Orthorhombic Cs2Au2Br5Cl from first principles

The starting structure is that of CsAuBr3 (I4/mmm), with 1/6 of the Br replaced by Cl in one ordered arrangement.

Method
VASP relaxed the cell in PBE, with PBE PAW potentials (Cl, Br, Cs_sv, Au), a 450 eV cutoff, Gaussian smearing of 0.02 eV. That geometry also served for the hybrid HSE06@PBE (GPAW) and r2SCAN (Quantum ESPRESSO). A copy was also relaxed with the machine-learned potential PET-OMat-S.

Computing times, on virtual CPUs of a shared server
Method | k-points | One run
PBE (VASP) | 4×4×4 | not given
r2SCAN (Quantum ESPRESSO) | 4×4×4 | 16 min on 2 CPUs
HSE06@PBE (GPAW) | 2×2×2 | not given
PET-OMat-S | n/a | under 1 s on 1 CPU
One run is the wall time to compute the 10-atom cell from scratch, at fixed geometry with those k-points, plus any analysis of its bands, orbitals and charges, which differs between methods.

The formation energy's elemental references include the Br2 molecule. In PBE, the conduction edge lies off the points of symmetry and was only roughly located, which at times puts the electron mass 10% or more off. In PBE, the valence edge lies off the points of symmetry and was only roughly located, which at times puts the hole mass 10% or more off.

Properties
Band gap (eV): PBE gives 0.79, HSE06@PBE gives 1.31, r2SCAN gives 0.90
Formation energy (eV/atom): PBE gives −1.010, PET-OMat-S gives −1.075
Volume per atom (Å³): PBE gives 36.58, PET-OMat-S gives 36.83
Harmonic-mean electron mass (m_e): PBE gives 0.264
Harmonic-mean hole mass (m_e): PBE gives 0.27

In PBE the gap is nearly direct; the valence edge is mainly Au d and Br p; the conduction edge is mainly Br p and Au d.

Stability
At 0 K, PET-OMat-S finds a vibration that is very soft or unstable.

Structure
The crystal is orthorhombic (Fmm2). Its primitive cell in extended XYZ format, in Å:
10
Lattice="-4.2725 4.0409 5.5917 3.8218 4.0409 5.5917 -0.4507 8.0818 0" pbc="T T T"
Cl -0.451 8.082 8.791
Br 1.327 6.401 5.606
Br 1.642 10.295 5.565
Br -2.228 9.763 5.606
Br -2.544 5.869 5.565
Br -0.451 8.082 2.442
Cs -0.676 12.123 8.396
Cs -0.225 4.041 2.804
Au -0.451 8.082 11.146
Au -0.451 8.082 5.587